Relaxed structures: TaWMo

Films of TaWMo with (100) faces were cut to different thicknesses. Each has the bulk's composition, and bare surfaces. Indices refer to the conventional cell of the ordered crystal (Fmm2). The in-plane lattice was held at the bulk's, and all atoms relaxed.

TaWMo (Fmm2), relaxed in r2SCAN (VASP):
{"group": "Fmm2", "cell": {"a": 3.197, "b": 4.573, "c": 13.501}, "sites": [["Mo", "4a", 0, 0, 0.9975], ["Ta", "4a", 0, 0, 0.6663], ["W", "4a", 0, 0, 0.3361]]}

The (100) surface of TaWMo (Fmm2), 4.8 Å film, relaxed in r2SCAN (VASP):
9
Lattice="7.1275 -0.0058 0 -1.4634 4.3325 0 0 0 16.1773" pbc="T T F"
Ta 2.135 0.721 6.588
Mo 6.058 2.046 6.599
W 3.843 3.712 6.692
Mo 0.132 0.045 8.089
W 4.178 1.411 8.089
Ta 1.402 2.887 8.089
W 3.843 3.712 9.486
Ta 2.135 0.721 9.589
Mo 6.058 2.046 9.578

The (100) surface of TaWMo (Fmm2), 6.4 Å film, relaxed in r2SCAN (VASP):
12
Lattice="7.1275 -0.0058 0 -1.4634 4.3325 0 0 0 17.766" pbc="T T F"
Ta 2.329 0.787 6.487
Mo 6.361 2.149 6.667
W 3.407 3.564 6.686
Mo 5.632 4.316 7.947
W 4.331 1.463 8.059
Ta 1.329 2.862 8.076
Ta 2.061 0.696 9.69
W 3.599 3.629 9.707
Mo 6.363 2.149 9.819
W 4.138 1.398 11.08
Mo 5.629 4.315 11.099
Ta 1.597 2.953 11.279

The (100) surface of TaWMo (Fmm2), 7.9 Å film, relaxed in r2SCAN (VASP):
15
Lattice="7.1275 -0.0058 0 -1.4634 4.3325 0 0 0 19.3547" pbc="T T F"
Ta 2.383 0.805 6.483
W 3.377 3.554 6.639
Mo 6.322 2.135 6.653
Mo 5.649 4.322 7.999
W 4.325 1.461 8.101
Ta 1.35 2.869 8.057
Ta 2.096 0.708 9.677
Mo 6.36 2.148 9.677
W 3.568 3.618 9.677
W 4.325 1.461 11.254
Ta 1.35 2.869 11.298
Mo 5.649 4.322 11.356
Mo 6.322 2.135 12.702
W 3.377 3.554 12.716
Ta 2.383 0.805 12.872
